Magnetic moments of Eu2Nd3Bi3 (P63/mcm)

The starting structure is that of Nd5Sb3 (P63/mcm), with the Nd on one of its sites replaced by Eu, and Sb replaced by Bi.

VASP relaxed the atoms and the lattice in PBE+U, with PBE PAW potentials (Nd_3, Eu, Bi), a 520 eV cutoff, Gaussian smearing of 0.1 eV, U = 6 eV on Eu f and 3×3×4 k-points along the computed cell's own vectors. The spins are collinear and spin–orbit coupling is left out, so no moment has an orbital part. An atom's moment is the part within a sphere round it, so the atoms' moments needn't add up to the cell's. In a test, a search of spin orders like the one below ended with antiparallel spins for three in four known antiferromagnets, and with parallel ones for seven in eight ferromagnets.

Computing times, on virtual CPUs of a shared server
Method | k-points | Work | Runs | Total CPU time
PBE+U (VASP) | 3×3×4 | 1 cell of 16 atoms, relaxed | 5 | 6.3 h
A total includes any relaxation, mostly from another method's geometry, and further runs for band edges, spin states, other properties or references, whose cells and meshes can differ.

The 4f electrons of Nd are frozen in the core, as in Nd³⁺, so no computed moment includes theirs. By Hund's rules the free ion has 3.27 μB, from spin and orbit together, and a crystal's field can lower that. The PBE+U formation energy is against the pure elements, each relaxed by the same method, and has no fitted corrections. In a test on known compounds, such values lay typically 0.05 eV per atom from measured enthalpies, and over 0.18 in one case of ten. It doesn't show whether the crystal is stable against other compounds.

Net spin moment of the 16-atom cell, without the 4f electrons of Nd: PBE+U gives 31.17 μB
Formation energy: PBE+U gives −0.762 eV/atom
Volume: PBE+U gives 33.67 Å³ per atom

In PBE+U the state given has parallel spins, and no gap or one of under 0.1 eV. Its spins started with sizes of 7 μB on Eu. The crystal was first relaxed from a start with parallel spins, and two other patterns of signs were then tried at that geometry. The first state is the one given. The nearest other had antiparallel spins that cancel, and lay 29 meV per atom of Eu above it. An order that wasn't tried may lie lower. The relaxation kept the symmetry of the atoms and their starting spins. Any distortions of under 0.02 Å were then averaged out.

The crystal is hexagonal (P63/mcm). Its 16-atom cell in fractional coordinates:
a, b, c = 9.582, 9.582, 6.776 Å; α, β, γ = 90°, 90°, 120°
Nd 0.7551 0.7551 0.25
Nd 0.2449 0 0.25
Nd 0 0.2449 0.25
Nd 0.2449 0.2449 0.75
Nd 0.7551 0 0.75
Nd 0 0.7551 0.75
Eu 0.6667 0.3333 0.5
Eu 0.3333 0.6667 0.5
Eu 0.3333 0.6667 0
Eu 0.6667 0.3333 0
Bi 0.3854 0.3854 0.25
Bi 0.6146 0 0.25
Bi 0 0.6146 0.25
Bi 0.6146 0.6146 0.75
Bi 0.3854 0 0.75
Bi 0 0.3854 0.75

Spin moments in μB, without the 4f electrons of Nd, in the same order of atoms:
PBE+U: 0.15 0.15 0.15 0.15 0.15 0.15 6.83 6.83 6.83 6.83 −0.06 −0.06 −0.06 −0.06 −0.06 −0.06